Computed properties of Ta2MoRu8Ni (P3m1)

This crystal was modelled from Ta2MoCo8Ni (P3m1; itself made from TaCo3 by substitution) by replacing Co by Ru.

Method
The geometry is from r2SCAN (VASP, 450 eV cutoff) under symmetry constraints. Values from the machine-learned potential PET-OMat-S follow a separate relaxation.

Computing times, on virtual CPUs of a shared Intel Xeon server
Method | k-points | One run
r2SCAN (VASP) | 8×8×4 | not given
r2SCAN (GPAW) | 8×8×4 | 26 min on 8 CPUs
PET-OMat-S | n/a | under 1 s on 1 CPU
One run is the wall time to compute the 12-atom cell from scratch, at fixed geometry with those k-points, plus any analysis of its bands, orbitals and charges, which differs between methods.

A machine-learned potential finds that this structure, once disturbed, distorts and gains at least 129 meV per atom. The properties listed below are for a state with no moment on Ni. The density of states is a broadened average over interpolated bands, and can be 20% or more from the value at the Fermi level itself.

Properties
Formation energy (eV/atom): r2SCAN gives 0.083, PET-OMat-S gives 0.092
Volume per atom (Å³): r2SCAN gives 14.59, PET-OMat-S gives 14.81
Density of states within 0.4 eV of E_F (states/eV per atom): r2SCAN gives 1.09

It has no band gap in r2SCAN, and the states at the Fermi level are mainly Ru d.

Stability
At 0 K, PET-OMat-S finds it unstable, with imaginary vibration at the zone centre (down to 111i cm⁻¹). In r2SCAN it is unstable against its elements.

Structure
The crystal is trigonal (P3m1). Its primitive cell in POSCAR format:
Ta2MoRu8Ni
1.0
5.0151 0 0
-2.5075 4.3432 0
0 0 8.0385
Ru Ni Mo Ta
8 1 1 2
Direct
0 0 0.4986
0.1701 0.3401 0.7529
0.1701 0.8299 0.7529
0.6599 0.8299 0.7529
0.8289 0.6577 0.2465
0.8289 0.1711 0.2465
0.3423 0.1711 0.2465
0.6667 0.3333 0.5592
0 0 0.002
0.3333 0.6667 0.4479
0.3333 0.6667 0.0745
0.6667 0.3333 0.9196